Tetragonal CdPt4PdSb from first principles

This crystal was derived from MgPt4PdSb (P4/mmm) by replacing Mg by Cd.

r2SCAN: meta-GGA DFT (VASP), gave the structure
HSE06: hybrid DFT (VASP), at the r2SCAN geometry
PBEsol: plane-wave DFT (Quantum ESPRESSO), relaxed for itself
PET-MAD-S 1.6: machine-learned potential, relaxed for itself

Computing times, on virtual CPUs of a shared Intel Xeon server
Method | k-points | One run
r2SCAN (VASP) | 9×9×5 | not given
r2SCAN (GPAW) | 9×9×5 | 2.7 min on 8 CPUs
PBEsol (Quantum ESPRESSO) | 9×9×5 | not given
SCAN (VASP) | 9×9×5 | not given
TM (VASP) | 9×9×5 | not given
HSE06 (VASP) | 8×8×4 | not given
HSE12s (VASP) | 8×8×4 | not given
PET-MAD-S 1.6 | n/a | under 1 s on 1 CPU
PBEsol+DMFT (w2dynamics) | 10×10×6 | not given
One run is the wall time to compute the 7-atom cell from scratch, at fixed geometry with those k-points, plus any analysis of its bands, orbitals and charges, which differs between methods. HSE06 (VASP) takes its exact exchange from every second k-point along each axis. DMFT's k-points and times are for primitive cells, which can have fewer atoms, and one run covers its bands and all the iterations of its loop.

HSE06 tends to make a metal's bands too wide and its moments too large, so a GGA is often nearer to measurement. The density of states is a broadened average over interpolated bands, and can be 20% or more from the value at the Fermi level itself.

The crystal is tetragonal, P4/mmm (No. 123), with a = 3.982 Å, c = 7.695 Å. Its sites are Cd 1a (0, 0, 0); Pd 1c (1/2, 1/2, 0); Sb 1d (1/2, 1/2, 1/2); Pt 4i (0, 1/2, 0.268).

At 0 K, PET-MAD-S 1.6 finds no imaginary vibration in a supercell of 28 atoms.

Method | Formation energy (eV/atom) | Volume per atom (Å³) | Bulk modulus (GPa) | Density of states at E_F (states/eV per atom)
r2SCAN | −0.339 | 17.43 | n/a | 0.35
HSE06 | n/a | n/a | n/a | 0.25
PBEsol | −0.264 | 17.05 | n/a | 0.39
PET-MAD-S 1.6 | −0.335 | 17.39 | 164 | n/a

It has no band gap in r2SCAN. It has none in HSE06 or HSE12s either. Dynamical mean-field theory (PBEsol+DMFT in w2dynamics; U = 5.1 eV and J = 0.7 eV on Pd d; a static U of 2 eV on Sb p) describes the paramagnet at 600 K. Such results depend on U and J, and some true Mott insulators stay metals. The paramagnet is a Fermi liquid. It has a mass enhancement of 1.0 and no large unscreened d moment.